Crystal record: MgMnTe2 (P-3m1)

MgMnTe2 was derived from CdMnTe2 (P21/m; itself made from MnTe by substitution) by replacing Cd by Mg.

Structure relaxed by PBEsol in the program VASP. Relaxed separately: the machine-learned potential PET-OMat-S.

Computing times, on virtual CPUs of a shared server
Method | k-points | One run
PBEsol (VASP) | 10×10×6 | 2.7 min on 1 CPU
PET-OMat-S | n/a | under 1 s on 1 CPU
One run is the wall time to compute the 4-atom cell from scratch, at fixed geometry with those k-points, plus any analysis of its bands, orbitals and charges, which differs between methods.

The formation energy's elemental references include antiferromagnetic fcc Mn. Bulk MgMnTe2 was computed with parallel spins. At its relaxed geometry under PBEsol, the lower of two antiparallel starts ends about 55 meV per magnetic atom lower, so the moment, gap and stability given are not the ground state's.

The crystal is trigonal (P-3m1). Its primitive cell in POSCAR format:
MgMnTe2
1.0
0 -2.0613 -3.5703
0 -2.0613 3.5703
-6.6792 0 0.0001
Mn Mg Te
1 1 2
Direct
0.5 0 0
0.5 0 0.5
0.8333 0.6667 0.2402
0.1667 0.3333 0.7598

Property | PBEsol | PET-OMat-S
Formation energy (eV/atom) | −0.383 | −0.456
Spin moment per atom (μB) | 1.23 | n/a
Volume per atom (Å³) | 24.58 | 25.79
Bulk modulus (GPa) | n/a | 47

It has no band gap in PBEsol.

At 0 K, PET-OMat-S finds no imaginary vibration in a supercell of 32 atoms.